Relaxed structures: WMoO4

In a sheet of WMoO4, a fraction x of the Mo atoms was replaced by Re. Every composition used one cell of 12 atoms with 2 of these sites, and the atoms and the in-plane lattice relaxed.

A sheet of W2ReMoO8, relaxed in PBEsol (VASP):
12
Lattice="-4.8835 2.8369 0 0 -5.6737 0 0 0 15.4453" pbc="T T F"
O -0.803 -4.263 6.512
O -3.275 -2.837 6.504
O -0.803 -1.411 6.512
O -3.262 0 6.507
Mo -1.633 -2.837 7.723
W -4.066 -1.424 7.723
Re -1.624 0 7.723
W -4.066 1.424 7.723
O -0.803 -4.263 8.933
O -3.275 -2.837 8.941
O -0.803 -1.411 8.933
O -3.262 0 8.939

A sheet of WReO4, relaxed in PBEsol (VASP):
12
Lattice="-4.765 2.8807 0 0 -5.7614 0 0 0 15.4393" pbc="T T F"
O -0.788 -4.321 6.479
O -3.203 -2.881 6.481
O -0.788 -1.44 6.479
O -3.203 0 6.481
Re -1.578 -2.881 7.72
W -3.942 -1.44 7.72
Re -1.578 0 7.72
W -3.942 1.44 7.72
O -0.788 -4.321 8.96
O -3.203 -2.881 8.958
O -0.788 -1.44 8.96
O -3.203 0 8.958
